Cubic LiMgPdAu from first principles

LiMgPdAu was derived from LiMgPdHg (F-43m; itself made from LiMg2Pt by substitution) by replacing Hg by Au.

How was it computed?
We optimised the atoms and lattice with plane-wave PBE in GPAW, keeping the symmetry. For comparison we relaxed it with the machine-learned potential PET-OMat-S, r2SCAN (GPAW) and optB86b-vdW (VASP).

Computing times, on virtual CPUs of a shared server
Method | k-points | One run
PBE (GPAW) | 10×10×10 | 29 s on 2 CPUs
optB86b-vdW (VASP) | 10×10×10 | not given
r2SCAN (GPAW) | 10×10×10 | 91 s on 2 CPUs
PET-OMat-S | n/a | under 1 s on 1 CPU
One run is the wall time to compute the 4-atom cell from scratch, at fixed geometry with those k-points, plus any analysis of its bands, orbitals and charges, which differs between methods.

A machine-learned potential finds that this structure, once disturbed, distorts and gains at least 34 meV per atom. The density of states is a broadened average over interpolated bands, and can be 20% or more from the value at the Fermi level itself. The Fermi velocity is from interpolated bands, which at times puts it 10 to 20% too low.

Where are the atoms?
The crystal is cubic (F-43m). Its primitive cell in POSCAR format:
LiMgPdAu
1.0
0 3.1998 3.1998
3.1998 0 3.1998
3.1998 3.1998 0
Li Mg Pd Au
1 1 1 1
Direct
0 0 0
0.75 0.75 0.75
0.5 0.5 0.5
0.25 0.25 0.25

What does the calculation predict?
Property | PBE | PET-OMat-S | r2SCAN | optB86b-vdW
Formation energy (eV/atom) | −0.530 | −0.536 | −0.515 | −0.513
Volume per atom (Å³) | 16.38 | 16.29 | 16.01 | 15.92
Density of states at E_F (states/eV per atom) | 0.33 | n/a | 0.31 | 0.33
Highest phonon at Γ (cm⁻¹) | 348 | 343 | n/a | 362
Mean Fermi velocity (10⁵ m/s) | 8.4 | n/a | 8.8 | 8.4

It has no band gap in PBE.

What is known of its stability?
At 0 K, PBE finds no imaginary vibration at the zone centre, though PBE in the program VASP finds almost no stiffness against one strain.